Relaxed structures: Sn2PtSe6

In Sn2PtSe6, a fraction x of the Se atoms was replaced by S. Every composition used one cell of 9 atoms with 6 of these sites, and the atoms and the lattice relaxed.

Sn2PtSe5S (Cm), relaxed in r2SCAN+rVV10 (our DFT code):
{"group": "Cm", "cell": {"a": 6.484, "b": 11.253, "c": 6.093, "beta": 91.37}, "sites": [["Pt", "2a", 0.0034, 0, 0.9986], ["S", "2a", 0.3048, 0, 0.7765], ["Se", "2a", 0.1968, 0.5, 0.2403], ["Se", "4b", 0.1604, 0.1562, 0.245], ["Se", "4b", 0.3399, 0.3447, 0.7512], ["Sn", "4b", 0.4971, 0.1652, 0.9961]]}

Sn2PtSe5S (Cm), relaxed in rVV10 (our DFT code):
{"group": "Cm", "cell": {"a": 6.653, "b": 11.558, "c": 5.902, "beta": 91.49}, "sites": [["Pt", "2a", 0.4962, 0.5, 0.0016], ["S", "2a", 0.1968, 0.5, 0.2336], ["Se", "2a", 0.302, 0, 0.7486], ["Se", "4b", 0.1598, 0.1552, 0.2621], ["Se", "4b", 0.3393, 0.3443, 0.7418], ["Sn", "4b", 0.0034, 0.3349, 0.0041]]}

Sn2PtSe3S3 (P1), relaxed in rVV10 (our DFT code):
9
Lattice="3.26 5.6652 0.1401 -6.5516 0.0187 -0.0417 0.0398 0.1315 5.848" pbc="T T T"
S -5.557 1.738 1.349
Se -2.268 3.88 1.619
Se 1.225 5.65 1.649
Se -0.982 1.93 4.301
S -4.47 0.163 4.406
S 2.311 4.086 4.573
Pt -6.489 0.151 5.796
Sn -3.287 2.03 5.842
Sn 0.038 3.915 5.904

Sn2PtSe3S3 (P1), relaxed in rev-vdW-DF2 (CP2K):
9
Lattice="3.2418 5.635 0.1356 -6.5174 0.02 -0.0423 0.0401 0.1257 5.8431" pbc="T T T"
S -5.535 1.718 1.343
Se -2.262 3.872 1.608
Se 1.225 5.622 1.639
Se -0.968 1.902 4.302
S -4.468 0.156 4.406
S 2.309 4.072 4.567
Pt -6.453 0.146 5.791
Sn -3.263 2.016 5.836
Sn 0.037 3.89 5.897

Sn2PtSeS5 (Cm), relaxed in r2SCAN+rVV10 (our DFT code):
{"group": "Cm", "cell": {"a": 6.31, "b": 10.906, "c": 5.93, "beta": 91.33}, "sites": [["Pt", "2a", 0.4971, 0.5, 0.9984], ["S", "2a", 0.1821, 0.5, 0.7613], ["S", "4b", 0.1506, 0.1545, 0.7657], ["S", "4b", 0.3493, 0.3447, 0.23], ["Se", "2a", 0.3166, 0, 0.2565], ["Sn", "4b", 0.0022, 0.3321, 0.9962]]}

Sn2PtSeS5 (Cm), relaxed in rVV10 (our DFT code):
{"group": "Cm", "cell": {"a": 6.457, "b": 11.148, "c": 5.779, "beta": 91.42}, "sites": [["Pt", "2a", 0.0031, 0, 0.0019], ["S", "2a", 0.3177, 0, 0.2495], ["S", "4b", 0.1501, 0.1547, 0.761], ["S", "4b", 0.3503, 0.3458, 0.2436], ["Se", "2a", 0.1834, 0.5, 0.7316], ["Sn", "4b", 0.4975, 0.1679, 0.0039]]}

Sn2PtS6 (P-31m), relaxed in rVV10 (our DFT code):
{"group": "P-31m", "cell": {"a": 6.396, "c": 5.727}, "sites": [["Pt", "1a", 0, 0, 0], ["S", "6k", 0, 0.3101, 0.2461], ["Sn", "2c", "1/3", "2/3", 0]]}

Sn2PtS6 (P-31m), relaxed in rev-vdW-DF2 (CP2K):
{"group": "P-31m", "cell": {"a": 6.368, "c": 5.68}, "sites": [["Pt", "1a", 0, 0, 0], ["S", "6k", 0, 0.3073, 0.2471], ["Sn", "2c", "1/3", "2/3", 0]]}
